Relaxed structures: ScAgF4

In ScAgF4, every Sc atom was replaced by Y, Sb or Lu. Each began in the structure of ScAgF4, and the atoms and the lattice relaxed within its symmetry.

ScAgF4 (R-3m), unstable to distortion according to a learned potential, relaxed in PBE (GPAW):
{"group": "R-3m", "cell": {"a": 3.782, "c": 19.859}, "sites": [["Ag", "3a", 0, 0, 0], ["F", "6c", 0, 0, 0.1444], ["F", "6c", 0, 0, 0.3986], ["Sc", "3b", 0, 0, 0.5]]}

YAgF4 (R-3m), held on the lattice of ScAgF4, relaxed in PBE (GPAW):
{"group": "R-3m", "cell": {"a": 3.782, "c": 19.859}, "sites": [["Ag", "3a", 0, 0, 0], ["F", "6c", 0, 0, 0.1382], ["F", "6c", 0, 0, 0.3915], ["Y", "3b", 0, 0, 0.5]]}
